Orthorhombic CrMo2Ru6Si3 from first principles

CrMo2Ru6Si3 was modelled from CrFe2Si (Fm-3m) by replacing 66.7% of the Cr by Mo in an ordered pattern, then replacing Fe by Ru.

Method
PBEsol: plane-wave DFT, gave the structure
SevenNet-0: machine-learned potential, relaxed for itself
r2SCAN: meta-GGA DFT, relaxed for itself

Computing times, on virtual CPUs of a shared AMD EPYC server
Method | k-points | One run
PBEsol | 8×8×8 | 92 s on 2 CPUs
r2SCAN | 8×8×8 | 1.7 min on 2 CPUs
HSE06 | 8×8×8 | 3.3 min on 16 CPUs
SevenNet-0 | n/a | under 1 s on 1 CPU
PBEsol+DMFT (w2dynamics) | 8×8×8 | not given
One run is the wall time to compute the 12-atom cell from scratch, at fixed geometry with those k-points, plus any analysis of its bands, orbitals and charges, which differs between methods. DMFT's k-points and times are for primitive cells, which can have fewer atoms, and one run covers its bands and all the iterations of its loop.

A machine-learned potential finds that this structure, once disturbed, distorts and gains at least 56 meV per atom. The density of states is a broadened average over interpolated bands, and can be 20% or more from the value at the Fermi level itself. Bulk CrMo2Ru6Si3 was computed with parallel spins. At its relaxed geometry under PBEsol, the lower of two antiparallel starts ends within 15 meV per magnetic atom, so the true order is left open.

Structure
The crystal is orthorhombic (Immm). Its primitive cell in POSCAR format:
CrMo2Ru6Si3
1.0
0 3.008 3.008
5.7879 0 0
2.894 3.0557 -6.0637
Si Mo Cr Ru
3 2 1 6
Direct
0.0037 0.4963 0.0074
0.3296 0.1704 0.6592
0.6667 0.8333 0.3333
0.9885 0.0115 0.9769
0.3449 0.6551 0.6897
0.6667 0.3333 0.3333
0.5099 0.2415 0.0197
0.8235 0.9279 0.647
0.1667 0.585 0.3333
0.5099 0.7388 0.0197
0.8235 0.4252 0.647
0.1667 0.0817 0.3333

Stability
At 0 K, PBEsol finds it unstable, with imaginary vibration at the zone centre (down to 45i cm⁻¹).

Properties
Property | PBEsol | SevenNet-0 | r2SCAN
Formation energy (eV/atom) | −0.233 | −0.358 | n/a
Spin moment per atom (μB) | 0.20 | n/a | 0.42
Volume per atom (Å³) | 13.23 | 13.62 | n/a
Density of states within 0.4 eV of E_F (states/eV per atom) | 0.89 | n/a | 0.70
Highest phonon at Γ (cm⁻¹) | 354 | 241 | n/a

It has no band gap in PBEsol, and the states at the Fermi level are mainly Ru d and Mo d. Dynamical mean-field theory (PBEsol+DMFT in w2dynamics; U = 4.5 eV and J = 0.7 eV on Cr d; U = 3.2 eV and J = 0.53 eV on Mo d; U = 4.7 eV and J = 0.62 eV on Ru d) describes the paramagnet at 600 K. Such results depend on U and J. The paramagnet is a metal whose carriers scatter off the localised d electrons of Cr, so no mass enhancement is given. It has unscreened d moments of up to 2.5 μB.